Relaxed structures: Pb5S2SeTe2

Films of Pb5S2SeTe2 with (010) faces were cut to different thicknesses. Each has the bulk's composition, and bare surfaces. Indices refer to the conventional cell of the ordered crystal (C2/m). The in-plane lattice was held at the bulk's, and all atoms relaxed.

The (010) surface of Pb5S2SeTe2 (C2/m), 4.4 Å film, relaxed in HSE06:
20
Lattice="13.2124 -0.012 0 -2.9276 10.3849 0 0 0 15.1755" pbc="T T F"
Te 4.402 2.983 6.294
Te 5.883 7.39 6.294
Pb 7.563 2.022 6.453
Pb 2.722 8.351 6.453
Pb 1.359 4.185 6.662
Pb 8.926 6.188 6.662
Pb 0 0 6.96
Se -1.464 5.192 6.961
S 10.341 1.076 7.056
S -0.056 9.297 7.056
S 8.014 4.099 8.12
S 2.271 6.274 8.12
Se 6.606 -0.006 8.215
Pb 5.142 5.186 8.215
Pb 3.783 1.001 8.513
Pb 6.501 9.372 8.513
Pb 10.792 3.153 8.722
Pb -0.507 7.22 8.722
Te 0.741 2.203 8.881
Te 9.544 8.169 8.881

The (010) surface of Pb5S2SeTe2 (C2/m), 4.4 Å film, relaxed in PBEsol:
20
Lattice="13.0635 -0.0001 0 -2.8855 10.2482 0 0 0 15.1755" pbc="T T F"
Te 4.356 2.938 6.253
Te 5.822 7.31 6.253
Pb 7.464 1.991 6.487
Pb 2.714 8.258 6.487
Pb 1.367 4.126 6.692
Pb 8.811 6.122 6.692
Se -1.443 5.124 6.891
Pb 0 0 6.984
S 10.248 1.072 7.011
S -0.07 9.176 7.011
S 7.905 4.051 8.164
Pb 5.089 5.124 8.192
S 2.273 6.197 8.164
Se 6.532 0 8.285
Pb 3.722 0.998 8.483
Pb 6.456 9.25 8.483
Pb 10.688 3.133 8.688
Pb -0.51 7.115 8.688
Te 0.733 2.186 8.923
Te 9.445 8.062 8.923

The (010) surface of Pb5S2SeTe2 (C2/m), 4.4 Å film, relaxed in r2SCAN:
20
Lattice="13.2365 -0.0087 0 -2.9304 10.3911 0 0 0 15.1755" pbc="T T F"
Te 4.41 2.981 6.297
Te 5.896 7.401 6.297
Pb 7.586 2.019 6.434
Pb 2.72 8.364 6.434
Pb 1.358 4.188 6.646
Pb 8.948 6.194 6.646
Pb 0 0 6.954
Se -1.465 5.196 6.973
S 10.36 1.083 7.067
S -0.054 9.3 7.067
S 8.029 4.1 8.109
S 2.277 6.282 8.109
Se 6.618 -0.004 8.203
Pb 5.153 5.191 8.221
Pb 3.795 1.003 8.529
Pb 6.511 9.38 8.529
Pb 10.803 3.164 8.742
Pb -0.497 7.219 8.742
Te 0.743 2.21 8.878
Te 9.563 8.172 8.878

The (010) surface of Pb5S2SeTe2 (C2/m), 6.5 Å film, relaxed in HSE06:
30
Lattice="13.2124 -0.012 0 -2.9276 10.3849 0 0 0 17.3509" pbc="T T F"
Te 4.455 3.074 6.308
Te 5.829 7.299 6.308
Pb 0 0 6.465
Se -1.464 5.192 6.473
S 10.588 0.892 6.744
Pb 7.139 2.155 6.655
Pb 1.221 4.555 6.651
Pb 9.063 5.818 6.651
Pb 3.145 8.218 6.655
S -0.304 9.481 6.744
Se 6.606 -0.006 8.675
Pb 3.601 0.837 8.675
Te 0.781 2.254 8.675
Pb 10.907 2.766 8.675
S 7.999 4.085 8.675
Pb 5.142 5.186 8.675
S 2.286 6.288 8.675
Pb -0.622 7.607 8.675
Te 9.504 8.119 8.675
Pb 6.683 9.536 8.675
S 10.588 0.892 10.607
S -0.304 9.481 10.607
Pb 7.139 2.155 10.695
Pb 1.221 4.555 10.7
Pb 9.063 5.818 10.7
Pb 3.145 8.218 10.695
Pb 0 0 10.886
Se -1.464 5.192 10.878
Te 4.455 3.074 11.043
Te 5.829 7.299 11.043

The (010) surface of Pb5S2SeTe2 (C2/m), 6.5 Å film, relaxed in PBEsol:
30
Lattice="13.0635 -0.0001 0 -2.8855 10.2482 0 0 0 17.3509" pbc="T T F"
Te 4.387 3.024 6.382
Te 5.791 7.224 6.382
Pb 0 0 6.538
Pb 1.307 4.461 6.624
Se -1.443 5.124 6.588
Pb 8.871 5.787 6.624
S 10.385 0.932 6.738
Pb 7.186 2.1 6.667
Pb 2.992 8.148 6.667
S -0.207 9.316 6.738
Se 6.532 0 8.675
Pb 3.591 0.837 8.675
Te 0.782 2.208 8.675
Pb 10.795 2.851 8.675
S 7.914 4.017 8.675
Pb 5.089 5.124 8.675
S 2.264 6.231 8.675
Pb -0.617 7.397 8.675
Te 9.396 8.04 8.675
Pb 6.587 9.411 8.675
S 10.385 0.932 10.613
S -0.207 9.316 10.613
Pb 7.186 2.1 10.684
Pb 1.307 4.461 10.727
Pb 8.871 5.787 10.727
Pb 2.992 8.148 10.684
Pb 0 0 10.812
Se -1.443 5.124 10.763
Te 4.387 3.024 10.969
Te 5.791 7.224 10.969

The (010) surface of Pb5S2SeTe2 (C2/m), 6.5 Å film, relaxed in r2SCAN:
30
Lattice="13.2365 -0.0087 0 -2.9304 10.3911 0 0 0 17.3509" pbc="T T F"
Te 4.478 3.067 6.306
Te 5.828 7.316 6.306
Pb 0 0 6.458
Se -1.465 5.196 6.48
Pb 1.232 4.56 6.642
Pb 9.074 5.822 6.642
S 10.598 0.9 6.738
Pb 7.182 2.15 6.65
Pb 3.124 8.233 6.65
S -0.292 9.482 6.738
Se 6.618 -0.004 8.675
Pb 3.615 0.846 8.675
Te 0.78 2.254 8.675
Pb 10.924 2.783 8.675
S 8.017 4.088 8.675
Pb 5.153 5.191 8.675
S 2.29 6.295 8.675
Pb -0.618 7.599 8.675
Te 9.526 8.128 8.675
Pb 6.691 9.536 8.675
S 10.598 0.9 10.613
S -0.292 9.482 10.613
Pb 7.182 2.15 10.701
Pb 1.232 4.56 10.709
Pb 9.074 5.822 10.709
Pb 3.124 8.233 10.701
Pb 0 0 10.892
Se -1.465 5.196 10.871
Te 4.478 3.067 11.045
Te 5.828 7.316 11.045

The (010) surface of Pb5S2SeTe2 (C2/m), 8.7 Å film, relaxed in HSE06:
40
Lattice="13.2124 -0.012 0 -2.9276 10.3849 0 0 0 19.5264" pbc="T T F"
Te 4.382 2.97 6.124
Te 5.903 7.403 6.124
Pb 7.532 2.055 6.426
Pb 2.753 8.318 6.426
Pb 1.404 4.291 6.535
Pb 8.881 6.082 6.535
Pb 0 0 6.57
S 10.384 1.145 6.735
Se -1.464 5.192 6.747
S -0.099 9.228 6.735
Pb 5.142 5.186 8.12
Se 6.606 -0.006 8.207
S 7.984 4.098 8.166
S 2.3 6.275 8.166
Pb 3.719 0.93 8.276
Pb 6.566 9.443 8.276
Pb 10.877 3.114 8.543
Pb -0.592 7.259 8.543
Te 0.725 2.124 8.587
Te 9.559 8.249 8.587
Te 4.417 3.062 10.94
Te 5.868 7.311 10.94
Pb 7.478 2.06 10.983
Pb 2.807 8.313 10.983
Pb 1.424 4.257 11.251
Se -1.464 5.192 11.32
Pb 8.861 6.116 11.251
Pb 0 0 11.406
S 10.37 1.077 11.361
S -0.086 9.296 11.361
Se 6.606 -0.006 12.779
S 7.971 4.03 12.792
S 2.314 6.343 12.792
Pb 3.739 0.895 12.991
Pb 5.142 5.186 12.956
Pb 6.546 9.478 12.991
Pb 10.823 3.12 13.101
Pb -0.538 7.253 13.101
Te 0.76 2.217 13.403
Te 9.524 8.156 13.403

The (010) surface of Pb5S2SeTe2 (C2/m), 8.7 Å film, relaxed in PBEsol:
40
Lattice="13.0635 -0.0001 0 -2.8855 10.2482 0 0 0 19.5264" pbc="T T F"
Te 4.331 2.905 6.204
Te 5.847 7.343 6.204
Pb 0 0 6.625
Pb 7.424 2.057 6.591
Pb 2.754 8.191 6.591
S 10.288 1.157 6.745
Pb 1.415 4.248 6.672
Pb 8.763 6 6.672
S -0.11 9.091 6.745
Se -1.443 5.124 6.752
Pb 5.089 5.124 8.205
Se 6.532 0 8.38
Pb 3.642 0.866 8.355
S 7.882 4.067 8.385
S 2.296 6.181 8.385
Pb 6.536 9.382 8.355
Pb 10.761 3.096 8.595
Pb -0.583 7.152 8.595
Te 0.715 2.084 8.686
Te 9.463 8.164 8.686
Te 4.374 3.04 10.84
Te 5.804 7.208 10.84
Pb 7.391 2.028 10.931
Pb 2.787 8.22 10.931
S 10.27 1.057 11.142
Se -1.443 5.124 11.147
S -0.092 9.191 11.142
Pb 1.447 4.258 11.172
Pb 8.731 5.99 11.172
Pb 0 0 11.322
Se 6.532 0 12.774
S 7.864 3.967 12.781
S 2.314 6.281 12.781
Pb 3.674 0.876 12.854
Pb 10.728 3.066 12.936
Pb 5.089 5.124 12.901
Pb -0.55 7.182 12.936
Pb 6.504 9.372 12.854
Te 0.758 2.219 13.323
Te 9.42 8.029 13.323

The (010) surface of Pb5S2SeTe2 (C2/m), 8.7 Å film, relaxed in r2SCAN:
40
Lattice="13.2365 -0.0087 0 -2.9304 10.3911 0 0 0 19.5264" pbc="T T F"
Te 4.384 2.958 6.143
Te 5.922 7.424 6.143
Pb 7.547 2.065 6.434
Pb 2.759 8.317 6.434
Pb 1.404 4.301 6.542
Pb 8.902 6.081 6.542
Pb 0 0 6.56
S 10.403 1.16 6.747
S -0.097 9.222 6.747
Se -1.465 5.196 6.779
Pb 5.153 5.191 8.134
Se 6.618 -0.004 8.213
S 7.997 4.106 8.198
S 2.309 6.276 8.198
Pb 3.72 0.911 8.307
Pb 6.586 9.471 8.307
Te 0.724 2.121 8.588
Pb 10.892 3.119 8.58
Pb -0.586 7.263 8.58
Te 9.582 8.261 8.588
Pb 7.498 2.063 10.947
Te 4.429 3.07 10.938
Te 5.877 7.312 10.938
Pb 2.809 8.319 10.947
Pb 1.433 4.28 11.22
Pb 8.873 6.103 11.22
S 10.393 1.076 11.329
Se -1.465 5.196 11.313
S -0.087 9.306 11.329
Pb 0 0 11.393
Se 6.618 -0.004 12.748
S 7.987 4.022 12.78
S 2.32 6.36 12.78
Pb 3.749 0.89 12.984
Pb 5.153 5.191 12.966
Pb 6.557 9.492 12.984
Pb 10.842 3.117 13.092
Pb -0.536 7.265 13.092
Te 0.769 2.233 13.383
Te 9.537 8.149 13.383
